Relaxed structures: Hf3Zr3IrSb2

One point defect at a time was put into Hf3Zr3IrSb2: Hf vacancy; Zr-on-Hf antisite. The perfect cell has 27 atoms. Its lattice was held, and the atoms relaxed.

Hf3Zr3IrSb2 (P31m), relaxed in r2SCAN:
{"group": "P31m", "cell": {"a": 7.818, "c": 3.657}, "sites": [["Hf", "3c", 0, 0.7532, 0.0002], ["Ir", "1a", 0, 0, 0.5004], ["Sb", "2b", "1/3", "2/3", 0.9999], ["Zr", "3c", 0, 0.4039, 0.4998]]}

Hf3Zr3IrSb2 (P31m), relaxed in PBEsol:
{"group": "P31m", "cell": {"a": 7.758, "c": 3.613}, "sites": [["Hf", "3c", 0, 0.7511, 0.0001], ["Ir", "1a", 0, 0, 0.5003], ["Sb", "2b", "1/3", "2/3", 0.9999], ["Zr", "3c", 0, 0.4037, 0.4998]]}

A neutral Hf vacancy in Hf3Zr3IrSb2 (P31m), 27-atom cell, relaxed in r2SCAN:
26
Lattice="-3.9088 6.7702 3.6566 -3.9088 -6.7702 3.6566 7.8176 0 3.6566" pbc="T T T"
Zr -1.592 -2.723 1.815
Zr 3.154 0.017 1.815
Ir -0.08 0.139 1.817
Zr -1.587 2.749 1.849
Hf -2.993 -5.122 3.531
Hf 0.953 -1.65 3.483
Hf 5.933 0.031 3.531
Sb -0.035 -4.51 3.646
Sb 3.923 -2.225 3.646
Sb -3.907 -2.249 3.681
Sb 3.901 2.26 3.681
Hf -1.878 0.008 3.768
Hf 0.932 1.63 3.768
Hf -2.95 5.11 3.817
Zr 2.282 -3.953 5.462
Zr -1.489 -2.684 5.488
Zr 3.069 -0.052 5.488
Zr -4.74 -0.02 5.502
Zr -1.578 2.732 5.496
Zr 2.387 4.095 5.502
Ir 0.104 -0.179 5.568
Sb -3.883 -2.258 7.305
Hf -1.91 0.029 7.319
Hf 0.93 1.668 7.319
Sb 3.897 2.234 7.305
Ir 0.093 -0.162 9.064

A neutral Hf vacancy in Hf3Zr3IrSb2 (P31m), 27-atom cell, relaxed in PBEsol:
26
Lattice="-3.8791 6.7189 3.6129 -3.8791 -6.7189 3.6129 7.7583 0 3.6129" pbc="T T T"
Zr -1.582 -2.696 1.8
Zr 3.126 0.022 1.8
Ir -0.071 0.124 1.799
Zr -1.572 2.723 1.828
Hf -2.964 -5.072 3.493
Hf 0.953 -1.651 3.458
Hf 5.874 0.031 3.493
Sb -0.034 -4.476 3.602
Sb -3.896 -2.232 3.633
Sb 3.893 -2.208 3.602
Sb 3.881 2.258 3.633
Hf -1.881 0.003 3.723
Hf 0.938 1.631 3.723
Hf -2.921 5.059 3.761
Zr 2.272 -3.935 5.393
Zr -1.499 -2.67 5.417
Zr -4.702 -0.018 5.435
Zr 3.062 -0.037 5.417
Zr -1.561 2.703 5.432
Zr 2.366 4.063 5.435
Ir 0.102 -0.176 5.509
Sb -3.857 -2.24 7.22
Hf -1.911 0.024 7.229
Hf 0.934 1.667 7.229
Sb 3.869 2.22 7.22
Ir 0.095 -0.165 8.944

A neutral Zr-on-Hf antisite in Hf3Zr3IrSb2 (P31m), 27-atom cell, relaxed in r2SCAN:
27
Lattice="-3.9088 6.7702 3.6566 -3.9088 -6.7702 3.6566 7.8176 0 3.6566" pbc="T T T"
Zr -1.577 -2.733 1.824
Ir -0.003 0.005 1.824
Zr 3.155 -0.001 1.824
Zr -1.578 2.733 1.829
Hf -2.943 -5.1 3.649
Hf 0.963 -1.667 3.648
Hf 5.888 -0.001 3.649
Sb -0.002 -4.509 3.657
Sb -3.895 -2.257 3.658
Sb 3.906 -2.253 3.657
Hf -1.926 0.002 3.663
Hf 0.961 1.669 3.663
Sb 3.902 2.245 3.658
Sb -3.908 2.255 3.657
Sb 0.001 4.512 3.657
Hf -2.944 5.099 3.66
Zr 2.33 -4.035 5.485
Zr -1.578 -2.737 5.486
Zr -4.658 0.002 5.49
Ir 0 0.001 5.488
Zr 3.16 -0.001 5.486
Zr -1.581 2.738 5.486
Zr 2.328 4.035 5.49
Zr 0.976 -1.691 7.316
Hf -1.935 0.006 7.313
Hf 0.963 1.679 7.313
Ir -0.003 0.005 9.139

A neutral Zr-on-Hf antisite in Hf3Zr3IrSb2 (P31m), 27-atom cell, relaxed in PBEsol:
27
Lattice="-3.8791 6.7189 3.6129 -3.8791 -6.7189 3.6129 7.7583 0 3.6129" pbc="T T T"
Zr -1.565 -2.711 1.803
Ir -0.002 0.004 1.803
Zr 3.13 0 1.803
Zr -1.565 2.711 1.807
Hf -2.913 -5.047 3.606
Sb -0.002 -4.476 3.613
Sb -3.868 -2.239 3.614
Sb 3.877 -2.236 3.613
Hf 0.964 -1.669 3.605
Hf -1.927 0.002 3.618
Hf 5.828 -0.001 3.606
Hf 0.962 1.67 3.618
Sb -3.879 2.238 3.613
Sb 3.873 2.231 3.614
Sb 0.001 4.478 3.613
Hf -2.914 5.047 3.617
Zr 2.313 -4.005 5.419
Zr -1.565 -2.714 5.421
Zr -4.625 0.001 5.424
Ir 0 -0.001 5.421
Zr 3.133 -0.001 5.421
Zr -1.567 2.715 5.421
Zr 2.311 4.006 5.424
Zr 0.975 -1.689 7.228
Hf -1.935 0.005 7.226
Hf 0.963 1.679 7.226
Ir -0.002 0.003 9.031
